Relaxed structures: GeSiS4

In GeSiS4, one S atom in 20 was replaced by P, Cl or As. All runs used one cell of 30 atoms, in which the atoms and the lattice relaxed.

P substituting for S in GeSiS4 (I-4), 1 in 20, spin-polarized, relaxed in PBEsol (GPAW):
30
Lattice="0.0027 0.0511 -8.919 2.7578 8.2655 -4.511 8.236 -2.7615 4.4738" pbc="T T T"
Si 2.767 5.561 -11.187
S 1.459 4.239 -10.116
S 4.087 6.849 -10.084
Ge 5.52 5.541 -8.95
S 1.301 1.466 -7.775
S 4.221 4.121 -7.804
S 9.697 4.123 -7.765
Si 5.494 2.795 -6.708
S 1.371 4.113 -5.696
S 6.828 -1.44 -5.579
S 4.177 1.508 -5.634
S 6.831 4.079 -5.637
S 4.213 6.936 -5.601
Ge 2.708 2.764 -4.464
Ge 8.239 2.763 -4.496
Ge 2.766 8.23 -4.487
S 4.049 4.207 -3.356
S 9.55 4.189 -3.358
S 6.976 6.836 -3.352
S 4.032 -1.279 -3.301
S 6.947 1.339 -3.349
P 1.27 1.374 -3.283
Si 8.259 5.506 -2.276
Si 2.709 0.015 -2.207
Si 8.259 0.059 -2.243
S 6.947 -1.251 -1.163
S 6.936 4.21 -1.204
S 4.063 1.298 -1.146
Ge 5.497 0.008 0.002
S 6.799 1.431 1.14

Cl substituting for S in GeSiS4 (I-4), 1 in 20, spin-polarized, relaxed in PBEsol (GPAW):
30
Lattice="0.0097 0.1194 -8.9394 2.8098 8.5186 -4.5882 8.2425 -2.8234 4.4986" pbc="T T T"
Ge 2.812 8.607 -13.434
Si 2.825 5.847 -11.251
S 1.502 4.504 -10.226
S 4.153 7.097 -10.131
Ge 5.562 5.741 -9.035
S 4.276 4.296 -7.915
S 1.29 1.606 -7.807
S 9.756 4.389 -7.758
S 6.843 7.147 -7.829
Si 5.528 2.966 -6.787
S 4.161 1.736 -5.74
S 6.863 4.244 -5.704
S 6.845 -1.463 -5.561
S 4.251 7.075 -5.492
Ge 8.265 2.916 -4.565
Ge 2.696 3.101 -4.608
S 6.946 1.446 -3.488
S 9.579 4.361 -3.443
S 4.095 4.452 -3.433
Cl 1.438 1.018 -3.119
Si 8.25 0.203 -2.326
Si 8.324 5.692 -2.337
Si 2.736 -0.204 -2.036
S 9.558 1.594 -1.392
S 6.987 4.386 -1.297
S 7.024 -1.139 -1.175
S 4.01 1.232 -1.104
Ge 5.539 0.032 0.031
S 6.825 1.524 1.085
S 4.281 -1.426 1.196

As substituting for S in GeSiS4 (I-4), 1 in 20, spin-polarized, relaxed in PBEsol (GPAW):
30
Lattice="0.0037 0.0731 -8.9478 2.7579 8.3017 -4.5478 8.2358 -2.7815 4.4945" pbc="T T T"
Ge 2.776 8.32 -13.447
Si 2.775 5.603 -11.233
S 1.466 4.283 -10.159
S 4.098 6.885 -10.125
Ge 5.529 5.572 -8.993
S 4.234 4.144 -7.852
S 1.301 1.493 -7.802
S 9.7 4.154 -7.777
Si 5.505 2.824 -6.743
S 1.382 4.167 -5.765
S 4.179 1.547 -5.671
S 6.84 4.108 -5.668
S 6.838 -1.451 -5.57
S 4.218 6.94 -5.597
Ge 2.698 2.808 -4.512
Ge 8.243 2.788 -4.524
S 6.948 1.359 -3.383
S 4.048 4.233 -3.387
S 9.555 4.216 -3.386
S 6.995 6.87 -3.374
S 4.036 -1.297 -3.287
As 1.151 1.381 -3.305
Si 8.262 0.087 -2.271
Si 8.264 5.528 -2.297
Si 2.699 -0.019 -2.189
S 6.951 -1.227 -1.187
S 6.94 4.228 -1.234
S 4.048 1.283 -1.14
Ge 5.501 0.014 0.003
S 6.81 1.437 1.134
